Relaxed structures: Ga2PSb

Films of Ga2PSb with (11-20) faces were cut to different thicknesses. Each has the bulk's composition, and bare surfaces. Indices refer to the conventional cell of the ordered crystal (P3m1). The in-plane lattice was held at the bulk's, and all atoms relaxed.

Ga2PSb (P3m1), relaxed in r2SCAN:
{"group": "P3m1", "cell": {"a": 4.087, "c": 13.492}, "sites": [["Ga", "1a", 0, 0, 0.2503], ["Ga", "1a", 0, 0, 0.751], ["Ga", "1c", "2/3", "1/3", 0.0219], ["Ga", "1c", "2/3", "1/3", 0.4788], ["P", "1a", 0, 0, 0.4271], ["P", "1c", "2/3", "1/3", 0.1971], ["Sb", "1a", 0, 0, 0.9458], ["Sb", "1c", "2/3", "1/3", 0.676]]}

Ga2PSb (P3m1), relaxed in PBEsol:
{"group": "P3m1", "cell": {"a": 4.073, "c": 13.454}, "sites": [["Ga", "1a", 0, 0, 0.25], ["Ga", "1a", 0, 0, 0.7512], ["Ga", "1c", "2/3", "1/3", 0.0227], ["Ga", "1c", "2/3", "1/3", 0.4781], ["P", "1a", 0, 0, 0.4271], ["P", "1c", "2/3", "1/3", 0.1978], ["Sb", "1a", 0, 0, 0.9458], ["Sb", "1c", "2/3", "1/3", 0.6754]]}

Ga2PSb (P3m1), relaxed in r2SCAN+rVV10:
{"group": "P3m1", "cell": {"a": 4.07, "c": 13.448}, "sites": [["Ga", "1a", 0, 0, 0.2502], ["Ga", "1a", 0, 0, 0.7511], ["Ga", "1c", "2/3", "1/3", 0.022], ["Ga", "1c", "2/3", "1/3", 0.4788], ["P", "1a", 0, 0, 0.4272], ["P", "1c", "2/3", "1/3", 0.1972], ["Sb", "1a", 0, 0, 0.9456], ["Sb", "1c", "2/3", "1/3", 0.6758]]}

The (11-20) surface of Ga2PSb (P3m1), 4.1 Å film, relaxed in r2SCAN:
16
Lattice="13.4924 0 0 0 7.0793 0 0 0 15.0369" pbc="T T F"
Sb 0.892 3.552 6.049
Sb 4.41 5.9 6.073
P 7.802 3.72 6.568
P 11.037 5.728 6.558
Ga 3.262 3.804 7.133
Ga 6.766 5.697 7.168
Ga 9.982 3.812 7.267
Ga 13.219 5.544 7.269
Ga 9.982 0.272 7.77
Ga 13.219 2.005 7.768
Ga 3.262 0.264 7.904
Ga 6.766 2.157 7.869
P 7.802 0.18 8.469
P 11.037 2.188 8.479
Sb 0.892 0.012 8.988
Sb 4.41 2.361 8.964

The (11-20) surface of Ga2PSb (P3m1), 4.1 Å film, relaxed in PBEsol:
16
Lattice="13.4545 0 0 0 7.055 0 0 0 15.0369" pbc="T T F"
Sb 0.895 3.564 6.046
Sb 4.402 5.854 6.062
P 7.78 3.711 6.538
P 11.005 5.703 6.531
Ga 3.249 3.782 7.162
Ga 6.747 5.682 7.18
Ga 9.953 3.791 7.274
Ga 13.177 5.538 7.287
Ga 13.177 2.011 7.75
Ga 9.953 0.264 7.763
Ga 3.249 0.254 7.875
Ga 6.747 2.155 7.857
P 7.78 0.184 8.498
P 11.005 2.176 8.505
Sb 0.895 0.037 8.991
Sb 4.402 2.327 8.975

The (11-20) surface of Ga2PSb (P3m1), 4.1 Å film, relaxed in r2SCAN+rVV10:
16
Lattice="13.4487 0 0 0 7.0498 0 0 0 15.0369" pbc="T T F"
Sb 0.89 3.528 6.043
Sb 4.393 5.883 6.067
P 11.002 5.71 6.544
P 7.775 3.699 6.555
Ga 3.252 3.788 7.13
Ga 6.743 5.674 7.165
Ga 9.95 3.796 7.262
Ga 13.179 5.521 7.264
Ga 9.95 0.271 7.774
Ga 13.179 1.996 7.773
Ga 3.252 0.263 7.907
Ga 6.743 2.149 7.872
P 7.775 0.174 8.482
P 11.002 2.185 8.493
Sb 0.89 0.003 8.994
Sb 4.393 2.358 8.97

The (11-20) surface of Ga2PSb (P3m1), 6.1 Å film, relaxed in r2SCAN:
24
Lattice="13.4924 0 0 0 7.0793 0 0 0 17.0737" pbc="T T F"
Sb 0.737 3.334 6.096
Sb 4.404 6.132 6.103
P 7.769 3.468 6.493
P 10.88 5.94 6.486
Ga 3.22 3.903 6.748
Ga 13.12 5.55 6.832
Ga 9.964 3.88 7.022
Ga 6.82 5.554 6.953
Sb 0.872 0.041 8.537
P 7.784 0.016 8.537
P 10.976 2.316 8.537
Sb 4.402 2.359 8.537
Ga 7.101 2.407 8.537
Ga 13.384 2.542 8.537
Ga 3.554 6.914 8.537
Ga 10.21 6.996 8.537
Ga 9.964 3.88 10.052
Ga 6.82 5.554 10.12
Ga 13.12 5.55 10.241
Ga 3.22 3.903 10.326
P 7.769 3.468 10.581
P 10.88 5.94 10.588
Sb 0.737 3.334 10.978
Sb 4.404 6.132 10.971

The (11-20) surface of Ga2PSb (P3m1), 6.1 Å film, relaxed in PBEsol:
24
Lattice="13.4545 0 0 0 7.055 0 0 0 17.0737" pbc="T T F"
Sb 0.741 3.321 6.102
Sb 4.392 6.118 6.105
P 7.739 3.444 6.481
P 10.844 5.926 6.477
Ga 3.212 3.898 6.779
Ga 13.081 5.525 6.859
Ga 9.929 3.87 7.037
Ga 6.797 5.528 6.971
P 7.769 0.018 8.537
Sb 0.873 0.066 8.537
Sb 4.403 2.332 8.537
P 10.944 2.299 8.537
Ga 7.096 2.404 8.537
Ga 13.339 2.572 8.537
Ga 3.542 6.86 8.537
Ga 10.19 6.956 8.537
Ga 9.929 3.87 10.037
Ga 6.797 5.528 10.103
Ga 13.081 5.525 10.214
Ga 3.212 3.898 10.295
P 7.739 3.444 10.593
P 10.844 5.926 10.597
Sb 0.741 3.321 10.972
Sb 4.392 6.118 10.968

The (11-20) surface of Ga2PSb (P3m1), 6.1 Å film, relaxed in r2SCAN+rVV10:
24
Lattice="13.4487 0 0 0 7.0498 0 0 0 17.0737" pbc="T T F"
Sb 0.734 3.312 6.097
Sb 4.387 6.116 6.104
P 7.74 3.445 6.491
P 10.843 5.923 6.484
Ga 3.21 3.888 6.75
Ga 13.08 5.527 6.833
Ga 9.931 3.863 7.022
Ga 6.796 5.529 6.954
Sb 0.873 0.043 8.537
P 7.759 0.014 8.537
P 10.943 2.306 8.537
Sb 4.389 2.35 8.537
Ga 7.078 2.395 8.537
Ga 13.344 2.538 8.537
Ga 3.544 6.88 8.537
Ga 10.18 6.967 8.537
Ga 9.931 3.863 10.052
Ga 6.796 5.529 10.119
Ga 13.08 5.527 10.24
Ga 3.21 3.888 10.324
P 7.74 3.445 10.582
P 10.843 5.923 10.589
Sb 0.734 3.312 10.977
Sb 4.387 6.116 10.97

The (11-20) surface of Ga2PSb (P3m1), 8.1 Å film, relaxed in r2SCAN:
32
Lattice="13.4924 0 0 0 7.0793 0 0 0 19.1106" pbc="T T F"
Sb 0.752 3.385 5.974
Sb 4.433 6.089 6.006
P 7.735 3.517 6.614
P 10.859 5.889 6.573
Ga 3.206 3.933 6.772
Ga 13.092 5.497 6.907
Ga 6.773 5.585 7.089
Ga 9.911 3.876 7.194
Ga 13.356 2.467 8.328
Ga 3.46 6.981 8.321
Sb 0.816 0.019 8.541
Sb 4.356 2.361 8.541
Ga 7.033 2.368 8.548
Ga 10.201 7.043 8.53
P 7.785 0.032 8.582
P 10.97 2.314 8.573
P 7.785 3.572 10.528
P 10.97 5.853 10.538
Ga 10.201 3.503 10.58
Sb 0.816 3.558 10.569
Sb 4.356 5.9 10.57
Ga 7.033 5.907 10.562
Ga 3.46 3.441 10.789
Ga 13.356 6.006 10.782
Ga 9.911 0.336 11.916
Ga 6.773 2.045 12.022
Ga 13.092 1.957 12.204
Ga 3.206 0.393 12.339
P 10.859 2.349 12.537
P 7.735 7.056 12.496
Sb 4.433 2.55 13.105
Sb 0.752 6.925 13.136

The (11-20) surface of Ga2PSb (P3m1), 8.1 Å film, relaxed in PBEsol:
32
Lattice="13.4545 0 0 0 7.055 0 0 0 19.1106" pbc="T T F"
Sb 0.763 3.381 5.972
Sb 4.427 6.071 6.001
P 7.697 3.497 6.615
P 10.821 5.869 6.575
Ga 3.199 3.934 6.809
Ga 13.051 5.463 6.946
Ga 6.746 5.564 7.117
Ga 9.869 3.865 7.222
Ga 13.321 2.478 8.317
Ga 3.446 6.94 8.313
Ga 10.184 7.012 8.541
Sb 0.813 0.031 8.557
P 7.772 0.039 8.589
Sb 4.346 2.342 8.558
P 10.945 2.297 8.577
Ga 7.017 2.36 8.562
P 7.772 3.567 10.521
P 10.945 5.825 10.533
Ga 7.017 5.888 10.549
Ga 10.184 3.485 10.57
Sb 0.813 3.558 10.553
Sb 4.346 5.869 10.553
Ga 3.446 3.413 10.798
Ga 13.321 6.006 10.793
Ga 9.869 0.338 11.889
Ga 6.746 2.036 11.994
Ga 13.051 1.935 12.164
Ga 3.199 0.407 12.301
P 10.821 2.342 12.536
P 7.697 7.025 12.496
Sb 4.427 2.544 13.109
Sb 0.763 6.908 13.138

The (11-20) surface of Ga2PSb (P3m1), 8.1 Å film, relaxed in r2SCAN+rVV10:
32
Lattice="13.4487 0 0 0 7.0498 0 0 0 19.1106" pbc="T T F"
Sb 0.751 3.365 5.977
Sb 4.416 6.072 6.006
P 7.704 3.494 6.613
P 10.822 5.871 6.573
Ga 3.197 3.918 6.781
Ga 13.052 5.472 6.913
Ga 6.748 5.561 7.093
Ga 9.876 3.86 7.198
Ga 13.315 2.461 8.329
Ga 3.448 6.949 8.321
Sb 0.816 0.019 8.547
Sb 4.343 2.351 8.547
Ga 10.172 7.014 8.533
P 7.761 0.032 8.586
P 10.937 2.304 8.577
Ga 7.01 2.356 8.552
P 7.761 3.556 10.524
P 10.937 5.829 10.534
Sb 0.816 3.544 10.563
Ga 10.172 3.489 10.577
Sb 4.343 5.876 10.563
Ga 7.01 5.881 10.558
Ga 3.448 3.424 10.789
Ga 13.315 5.986 10.782
Ga 9.876 0.336 11.913
Ga 6.748 2.036 12.018
Ga 13.052 1.947 12.197
Ga 3.197 0.393 12.33
P 10.822 2.346 12.538
P 7.704 7.019 12.498
Sb 4.416 2.547 13.104
Sb 0.751 6.889 13.134

The (11-20) surface of Ga2PSb (P3m1), 10.2 Å film, relaxed in r2SCAN:
40
Lattice="13.4924 0 0 0 7.0793 0 0 0 21.1474" pbc="T T F"
Sb 0.716 3.371 5.976
Sb 4.442 6.105 6.011
P 7.729 3.502 6.649
P 10.818 5.903 6.609
Ga 3.192 3.938 6.7
Ga 13.061 5.507 6.838
Ga 6.761 5.567 7.12
Ga 9.894 3.885 7.231
Ga 13.331 2.468 8.349
Ga 3.465 6.984 8.33
Sb 0.818 0.033 8.423
Sb 4.362 2.356 8.427
P 7.768 0.032 8.631
P 10.953 2.304 8.61
Ga 7.03 2.372 8.599
Ga 10.174 7.038 8.592
Sb 0.771 3.537 10.574
Ga 3.4 3.502 10.574
P 7.784 3.528 10.574
Ga 10.205 3.522 10.574
Sb 4.372 5.917 10.574
Ga 7.048 5.877 10.574
P 10.928 5.89 10.574
Ga 13.313 5.961 10.574
P 7.768 0.032 12.517
P 10.953 2.304 12.538
Ga 7.03 2.372 12.548
Ga 10.174 7.038 12.555
Sb 0.818 0.033 12.724
Sb 4.362 2.356 12.72
Ga 13.331 2.468 12.799
Ga 3.465 6.984 12.817
Ga 9.894 3.885 13.917
Ga 6.761 5.567 14.027
Ga 13.061 5.507 14.31
Ga 3.192 3.938 14.448
P 7.729 3.502 14.498
P 10.818 5.903 14.539
Sb 4.442 6.105 15.136
Sb 0.716 3.371 15.171

The (11-20) surface of Ga2PSb (P3m1), 10.2 Å film, relaxed in PBEsol:
40
Lattice="13.4545 0 0 0 7.055 0 0 0 21.1474" pbc="T T F"
Sb 0.723 3.355 5.987
Sb 4.429 6.092 6.02
P 10.78 5.887 6.61
P 7.694 3.484 6.65
Ga 3.182 3.938 6.736
Ga 13.022 5.474 6.872
Ga 6.73 5.543 7.153
Ga 9.853 3.878 7.262
Ga 3.454 6.943 8.339
Sb 0.816 0.045 8.431
Sb 4.356 2.337 8.434
Ga 13.292 2.479 8.352
P 7.751 0.038 8.639
P 10.924 2.289 8.619
Ga 7.015 2.367 8.612
Ga 10.152 7.007 8.599
Sb 0.77 3.531 10.574
Ga 3.392 3.482 10.574
P 7.77 3.519 10.574
Ga 10.186 3.51 10.574
Sb 4.37 5.89 10.574
Ga 7.041 5.855 10.574
P 10.897 5.865 10.574
Ga 13.275 5.949 10.574
P 7.751 0.038 12.509
P 10.924 2.289 12.529
Ga 7.015 2.367 12.536
Ga 10.152 7.007 12.548
Sb 0.816 0.045 12.716
Sb 4.356 2.337 12.713
Ga 13.292 2.479 12.795
Ga 3.454 6.943 12.808
Ga 9.853 3.878 13.886
Ga 6.73 5.543 13.994
Ga 13.022 5.474 14.276
Ga 3.182 3.938 14.412
P 7.694 3.484 14.497
P 10.78 5.887 14.538
Sb 4.429 6.092 15.127
Sb 0.723 3.355 15.16

The (11-20) surface of Ga2PSb (P3m1), 10.2 Å film, relaxed in r2SCAN+rVV10:
40
Lattice="13.4487 0 0 0 7.0498 0 0 0 21.1474" pbc="T T F"
Sb 0.714 3.349 5.984
Sb 4.423 6.088 6.018
P 10.781 5.886 6.612
P 7.698 3.479 6.652
Ga 3.182 3.923 6.711
Ga 13.021 5.483 6.846
Ga 6.735 5.543 7.128
Ga 9.859 3.869 7.237
Ga 3.454 6.951 8.338
Sb 0.818 0.034 8.431
Sb 4.349 2.346 8.435
Ga 13.29 2.462 8.355
P 7.743 0.031 8.636
P 10.92 2.294 8.616
Ga 7.007 2.361 8.607
Ga 10.143 7.009 8.597
Sb 0.77 3.523 10.574
Ga 3.388 3.487 10.574
P 7.761 3.513 10.574
Ga 10.175 3.508 10.574
Sb 4.362 5.892 10.574
Ga 7.027 5.85 10.574
P 10.893 5.865 10.574
Ga 13.269 5.939 10.574
P 7.743 0.031 12.511
P 10.92 2.294 12.532
Ga 7.007 2.361 12.541
Ga 10.143 7.009 12.55
Sb 0.818 0.034 12.716
Sb 4.349 2.346 12.712
Ga 13.29 2.462 12.793
Ga 3.454 6.951 12.809
Ga 9.859 3.869 13.91
Ga 6.735 5.543 14.02
Ga 13.021 5.483 14.301
Ga 3.182 3.923 14.437
P 7.698 3.479 14.496
P 10.781 5.886 14.536
Sb 4.423 6.088 15.13
Sb 0.714 3.349 15.164
